Relaxed structures: In3PAsSb

One point defect at a time was put into In3PAsSb: In vacancy (next to 2 As and 2 P); P vacancy. The perfect cell has 30 atoms. Its lattice was held, and the atoms relaxed.

A neutral In vacancy (next to 2 As and 2 P) in In3PAsSb (Imm2), 30-atom cell, relaxed in r2SCAN:
29
Lattice="-4.3813 -8.7608 0 8.7625 -4.3804 0 -2.1906 6.5706 9.2672" pbc="T T T"
In 4.385 -8.757 0.106
In -0.004 -4.385 0.106
P 4.374 -10.988 1.345
P 0.008 -2.153 1.345
P 4.381 -2.19 1.446
P -0.01 -6.604 1.471
P 4.392 -6.537 1.471
In -2.274 -6.558 2.785
In -2.107 -2.203 2.785
In 2.136 -2.192 2.772
In 6.627 -2.188 2.772
In 2.191 -6.571 2.866
Sb 2.199 -8.782 4.618
Sb -2.191 -4.38 4.624
Sb 2.182 -4.359 4.618
Sb -2.222 -0.006 4.578
Sb 2.222 0.006 4.578
In 0 0 6.31
In 0.002 -4.489 6.432
In 4.374 -4.477 6.425
In -4.384 -4.272 6.432
In 4.388 0.096 6.425
As -0.004 -2.192 7.812
As 4.381 -2.19 7.809
As 0.004 2.192 7.812
As -4.624 -2.185 8.027
As 4.624 2.185 8.027
In -2.266 -2.198 9.254
In 2.266 2.198 9.254

A neutral In vacancy (next to 2 As and 2 P) in In3PAsSb (Imm2), 30-atom cell, relaxed in PBEsol:
29
Lattice="-4.3617 -8.7224 0 8.7233 -4.3612 0 -2.1808 6.5418 9.221" pbc="T T T"
In 4.359 -8.731 0.11
In 0.002 -4.352 0.11
P 4.352 -11.001 1.284
P 0.009 -2.083 1.284
P 4.362 -2.181 1.431
P -0.016 -6.567 1.465
P 4.378 -6.516 1.465
In 2.116 -2.178 2.741
In 6.607 -2.183 2.741
In -2.283 -6.521 2.758
In -2.079 -2.201 2.758
In 2.181 -6.542 2.854
Sb 2.197 -8.756 4.595
Sb -2.181 -4.361 4.61
Sb 2.165 -4.328 4.595
Sb -2.229 -0.012 4.554
Sb 2.229 0.012 4.554
In 0 0 6.266
In 0.002 -4.494 6.42
In 4.344 -4.479 6.409
In -4.363 -4.229 6.42
In 4.379 0.118 6.409
As -0.019 -2.185 7.772
As 4.362 -2.181 7.766
As 0.019 2.185 7.772
As -4.702 -2.173 8.048
As 4.702 2.173 8.048
In -2.288 -2.183 9.2
In 2.288 2.183 9.2

A neutral P vacancy in In3PAsSb (Imm2), 30-atom cell, relaxed in r2SCAN:
29
Lattice="-4.3813 -8.7608 0 8.7625 -4.3804 0 -2.1906 6.5706 9.2672" pbc="T T T"
In 4.4 -8.763 0.016
In -0.019 -4.378 0.016
In 0 0 0.075
In 0.229 -8.788 0.324
In 4.152 -4.353 0.324
P 4.359 -10.921 1.455
P 4.36 -6.635 1.541
P 0.021 -6.506 1.541
P 0.022 -2.22 1.455
In 2.43 -2.51 2.523
In 6.333 -1.87 2.523
In -2.214 -6.606 2.902
In -2.167 -2.155 2.902
In 2.191 -6.571 2.986
Sb 2.255 -0.227 4.397
Sb -2.255 0.227 4.397
Sb -2.191 -4.38 4.618
Sb 2.162 -8.761 4.704
Sb 2.219 -4.381 4.704
In 0 0 6.115
In 4.489 -4.45 6.358
In -4.349 -4.366 6.399
In -0.032 -4.394 6.399
In 4.274 0.07 6.358
As 4.381 -2.19 7.787
As 0.002 -2.13 7.778
As -0.002 2.13 7.778
As -4.238 -2.228 7.996
As 4.238 2.228 7.996

A neutral P vacancy in In3PAsSb (Imm2), 30-atom cell, relaxed in PBEsol:
29
Lattice="-4.3617 -8.7224 0 8.7233 -4.3612 0 -2.1808 6.5418 9.221" pbc="T T T"
In 4.379 -8.73 0.021
In -0.018 -4.353 0.021
In 0 0 0.086
In 0.224 -8.751 0.341
In 4.138 -4.332 0.341
P 4.319 -10.875 1.463
P 4.346 -6.613 1.543
P 0.016 -6.471 1.543
P 0.042 -2.208 1.463
In 2.479 -2.529 2.451
In 6.244 -1.832 2.451
In -2.214 -6.589 2.894
In -2.148 -2.133 2.894
In 2.181 -6.542 2.976
Sb 2.249 -0.269 4.356
Sb -2.249 0.269 4.356
Sb -2.181 -4.361 4.597
Sb 2.147 -8.739 4.685
Sb 2.214 -4.345 4.685
In 0 0 6.069
In 4.482 -4.438 6.327
In 4.241 0.077 6.327
In -4.33 -4.352 6.375
In -0.032 -4.371 6.375
As 4.362 -2.181 7.745
As -0.006 -2.11 7.742
As 0.006 2.11 7.742
As -4.215 -2.22 7.967
As 4.215 2.22 7.967
